Relaxed structures: Ga4P3Sb

One point defect at a time was put into Ga4P3Sb: P vacancy (site 1 of 3); P vacancy (site 3 of 3); P interstitial. The perfect cell has 32 atoms. Its lattice was held, and the atoms relaxed.

Ga4P3Sb (P3m1), relaxed in r2SCAN (VASP):
{"group": "P3m1", "cell": {"a": 3.959, "c": 13.098}, "sites": [["Ga", "1a", 0, 0, 0.2559], ["Ga", "1a", 0, 0, 0.7308], ["Ga", "1c", "2/3", "1/3", 0.0177], ["Ga", "1c", "2/3", "1/3", 0.4942], ["P", "1a", 0, 0, 0.0739], ["P", "1a", 0, 0, 0.5516], ["P", "1c", "2/3", "1/3", 0.3128], ["Sb", "1c", "2/3", "1/3", 0.8152]]}

Ga4P3Sb (P3m1), relaxed in PBEsol (VASP):
{"group": "P3m1", "cell": {"a": 3.948, "c": 13.054}, "sites": [["Ga", "1b", "1/3", "2/3", 0.0182], ["Ga", "1b", "1/3", "2/3", 0.4941], ["Ga", "1c", "2/3", "1/3", 0.256], ["Ga", "1c", "2/3", "1/3", 0.7304], ["P", "1b", "1/3", "2/3", 0.3125], ["P", "1c", "2/3", "1/3", 0.0739], ["P", "1c", "2/3", "1/3", 0.5511], ["Sb", "1b", "1/3", "2/3", 0.8158]]}

A neutral P vacancy (site 1 of 3) in Ga4P3Sb (P3m1), 32-atom cell, spin-polarized, relaxed in r2SCAN (VASP):
{"group": "P3m1", "cell": {"a": 7.919, "c": 13.098}, "sites": [["Ga", "1a", 0, 0, 0.4435], ["Ga", "1a", 0, 0, 0.7373], ["Ga", "1b", "1/3", "2/3", 0.4996], ["Ga", "1b", "1/3", "2/3", 0.9771], ["Ga", "3d", 0.3305, 0.1653, 0.9819], ["Ga", "3d", 0.3479, 0.174, 0.497], ["Ga", "3d", 0.5002, 0.0004, 0.7405], ["Ga", "3d", 0.5064, 0.0129, 0.257], ["P", "1a", 0, 0, 0.918], ["P", "1b", "1/3", "2/3", 0.6816], ["P", "3d", 0.0008, 0.5004, 0.4379], ["P", "3d", 0.3352, 0.1676, 0.6792], ["P", "3d", 0.5007, 0.0014, 0.9228], ["Sb", "1b", "1/3", "2/3", 0.179], ["Sb", "3d", 0.2782, 0.1391, 0.186]]}

A neutral P vacancy (site 1 of 3) in Ga4P3Sb (P3m1), 32-atom cell, spin-polarized, relaxed in PBEsol (VASP):
{"group": "P3m1", "cell": {"a": 7.896, "c": 13.054}, "sites": [["Ga", "1a", 0, 0, 0.4249], ["Ga", "1a", 0, 0, 0.7372], ["Ga", "1b", "1/3", "2/3", 0.5002], ["Ga", "1b", "1/3", "2/3", 0.9765], ["Ga", "3d", 0.3297, 0.1648, 0.9834], ["Ga", "3d", 0.3426, 0.1713, 0.4956], ["Ga", "3d", 0.5007, 0.0014, 0.7402], ["Ga", "3d", 0.5071, 0.0142, 0.2584], ["P", "1a", 0, 0, 0.9191], ["P", "1b", "1/3", "2/3", 0.6828], ["P", "3d", 0.0012, 0.5006, 0.439], ["P", "3d", 0.3339, 0.167, 0.6786], ["P", "3d", 0.5011, 0.0022, 0.9237], ["Sb", "1b", "1/3", "2/3", 0.1788], ["Sb", "3d", 0.2734, 0.1367, 0.1891]]}

A neutral P vacancy (site 3 of 3) in Ga4P3Sb (P3m1), 32-atom cell, spin-polarized, relaxed in r2SCAN (VASP):
{"group": "P3m1", "cell": {"a": 7.919, "c": 13.098}, "sites": [["Ga", "1a", 0, 0, 0.5431], ["Ga", "1a", 0, 0, 0.9795], ["Ga", "1c", "2/3", "1/3", 0.2673], ["Ga", "1c", "2/3", "1/3", 0.7445], ["Ga", "3d", 0.0017, 0.5009, 0.5034], ["Ga", "3d", 0.0024, 0.5012, 0.9802], ["Ga", "3d", 0.1647, 0.3294, 0.2745], ["Ga", "3d", 0.1671, 0.3341, 0.736], ["P", "1c", "2/3", "1/3", 0.4461], ["P", "1c", "2/3", "1/3", 0.9265], ["P", "3d", 0.1627, 0.3254, 0.4541], ["P", "3d", 0.1661, 0.3322, 0.9203], ["P", "3d", 0.5014, 0.0028, 0.6844], ["Sb", "1a", 0, 0, 0.183], ["Sb", "3d", 0.0039, 0.5019, 0.1853]]}

A neutral P vacancy (site 3 of 3) in Ga4P3Sb (P3m1), 32-atom cell, spin-polarized, relaxed in PBEsol (VASP):
{"group": "P3m1", "cell": {"a": 7.896, "c": 13.054}, "sites": [["Ga", "1a", 0, 0, 0.5596], ["Ga", "1a", 0, 0, 0.977], ["Ga", "1c", "2/3", "1/3", 0.2679], ["Ga", "1c", "2/3", "1/3", 0.7432], ["Ga", "3d", 0.0019, 0.501, 0.5041], ["Ga", "3d", 0.0039, 0.5019, 0.9768], ["Ga", "3d", 0.1617, 0.3234, 0.7305], ["Ga", "3d", 0.1637, 0.3275, 0.2788], ["P", "1c", "2/3", "1/3", 0.4463], ["P", "1c", "2/3", "1/3", 0.9262], ["P", "3d", 0.1604, 0.3208, 0.4581], ["P", "3d", 0.1656, 0.3311, 0.9171], ["P", "3d", 0.5014, 0.0028, 0.685], ["Sb", "1a", 0, 0, 0.1815], ["Sb", "3d", 0.0065, 0.5032, 0.1839]]}

A neutral P interstitial in Ga4P3Sb (P3m1), 32-atom cell, relaxed in r2SCAN (VASP):
33
Lattice="7.9185 0 0 -3.9593 6.8576 0 0 0 13.0982" pbc="T T T"
P 2.665 6.494 2.107
Sb 1.874 3.721 2.238
Sb -0.526 2.039 2.317
Sb 4.576 2.389 2.359
Sb -1.838 5.896 2.383
Ga 1.968 1.38 3.503
Ga 3.988 4.831 3.474
Ga 5.081 0.221 3.824
Ga 0.108 4.909 3.787
P 1.957 1.169 5.85
P 3.898 4.64 5.833
P 5.876 1.086 5.891
P -0.096 4.505 6.03
Ga -0.049 2.226 6.633
Ga 3.935 2.324 6.591
Ga -2.042 5.742 6.658
Ga 1.902 5.694 6.711
P 0.003 2.325 9.004
P 3.952 2.362 8.967
P 1.991 5.738 9.047
P -1.979 5.786 9.033
Ga 5.93 1.19 9.675
Ga 1.988 1.218 9.776
Ga 0.007 4.625 9.786
Ga 3.977 4.628 9.788
P 5.962 1.252 11.999
P 2 1.253 12.157
P 0.07 4.7 12.175
P 4 4.65 12.163
Ga 4.028 2.342 12.842
Ga -0.018 2.391 12.832
Ga -1.938 5.814 12.833
Ga 2.077 5.9 12.909

A neutral P interstitial in Ga4P3Sb (P3m1), 32-atom cell, relaxed in PBEsol (VASP):
33
Lattice="7.8957 0 0 -3.9478 6.8379 0 0 0 13.0544" pbc="T T T"
Sb 1.876 3.806 2.082
P 2.907 6.495 2.07
Sb -0.615 2.224 2.419
Sb 4.397 2.197 2.41
Sb -1.836 5.9 2.378
Ga 1.843 1.415 3.447
Ga 4.041 4.671 3.464
Ga 0.103 4.832 3.735
Ga 5.276 0.088 3.772
P 1.946 1.177 5.8
P 3.876 4.61 5.818
P 5.873 1.081 5.855
P -0.091 4.502 6
Ga -0.042 2.22 6.619
Ga 3.924 2.304 6.554
Ga -2.046 5.736 6.61
Ga 1.896 5.684 6.693
P 3.939 2.341 8.937
P -0.003 2.329 8.982
P 1.99 5.725 9.029
P -1.981 5.778 8.99
Ga 5.914 1.191 9.666
Ga -0.003 4.624 9.745
Ga 1.97 1.22 9.756
Ga 3.971 4.601 9.755
P 5.939 1.276 11.998
P 1.958 1.262 12.143
P 3.978 4.633 12.131
P 0.063 4.716 12.125
Ga 3.987 2.334 12.823
Ga -0.035 2.433 12.849
Ga -1.946 5.799 12.791
Ga 2.069 5.902 12.886
